CsGd2Ag3Se5 (Cmcm)

The starting structure is Materials Project mp-1191228.

Method
VASP relaxed the atoms and the lattice in PBE+U, with PBE PAW potentials (Se, Ag, Cs_sv, Gd), a 520 eV cutoff, Gaussian smearing of 0.05 eV, U = 6 eV on Gd f and 6×6×1 k-points along the computed cell's own vectors. The spins are collinear and spin–orbit coupling is left out, so no moment has an orbital part. An atom's moment is the part within a sphere round it, so the atoms' moments needn't add up to the cell's. In a test, a search of spin orders like the one below ended with antiparallel spins for three in four known antiferromagnets, and with parallel ones for seven in eight ferromagnets.

Computing times, on virtual CPUs of a shared server
Method | k-points | Work | Runs | Total CPU time
PBE+U (VASP) | 6×6×1 | 1 cell of 22 atoms, relaxed | 5 | 26 h
A total includes any relaxation, mostly from another method's geometry, and further runs for band edges, spin states, other properties or references, whose cells and meshes can differ.

The PBE+U formation energy is against the pure elements, each relaxed by the same method. It includes the fitted corrections of Wang et al. (2021) that the Materials Project uses: −0.472 eV for each Se. In a test on known compounds, such values lay typically 0.05 eV per atom from measured enthalpies, and over 0.18 in one case of ten. It doesn't show whether the crystal is stable against other compounds.

Structure
The crystal is orthorhombic (Cmcm). Its 22-atom cell in fractional coordinates:
a, b, c = 8.111, 8.111, 17.739 Å; α, β, γ = 90°, 90°, 148.83°
Se 0.9323 0.0677 0.3841
Se 0.0677 0.9323 0.6159
Se 0.9323 0.0677 0.1159
Se 0.0677 0.9323 0.8841
Se 0.2495 0.7505 0.25
Se 0.7505 0.2495 0.75
Se 0.6806 0.3194 0.4302
Se 0.3194 0.6806 0.5698
Se 0.6806 0.3194 0.0698
Se 0.3194 0.6806 0.9302
Ag 0.8439 0.1561 0.25
Ag 0.1561 0.8439 0.75
Ag 0.9161 0.0839 0.9603
Ag 0.0839 0.9161 0.0397
Ag 0.9161 0.0839 0.5397
Ag 0.0839 0.9161 0.4603
Cs 0.5631 0.4369 0.25
Cs 0.4369 0.5631 0.75
Gd 0.692 0.308 0.9053
Gd 0.308 0.692 0.0947
Gd 0.692 0.308 0.5947
Gd 0.308 0.692 0.4053

Spin moments in μB, in the same order of atoms:
PBE+U: −0.02 0.02 0.02 −0.02 0.00 0.00 0.00 0.00 0.00 0.00 0.00 0.00 0.00 0.00 0.00 0.00 0.00 0.00 6.87 −6.87 −6.87 6.87

Results
Property | Method and value
Net spin moment of the 22-atom cell | PBE+U gives 0.00 μB
Formation energy | PBE+U gives −1.338 eV/atom
Volume | PBE+U gives 27.45 Å³ per atom

In PBE+U the state given has antiparallel spins that cancel, and a gap at the computed k-points. Its spins started with sizes of 7 μB on Gd. The crystal was first relaxed from a start with parallel spins, and two other patterns of signs were then tried at that geometry. The lower lay 1 meV per atom of Gd below the first state, so it was relaxed in its turn and is the one given. The first had parallel spins, with a net moment of 28.00 μB for this cell. So small a difference leaves the true order open. The relaxation kept the symmetry of the atoms and their starting spins. Any distortions of under 0.02 Å were then averaged out.

Experiment
The measured lattice constant a is 4.2943 Å (Huang and Ibers, 2001), while PBE+U gives 4.358 Å. The measured lattice constant b is 15.424 Å (Huang and Ibers, 2001), while PBE+U gives 15.625 Å. The measured lattice constant c is 17.501 Å (Huang and Ibers, 2001), while PBE+U gives 17.739 Å.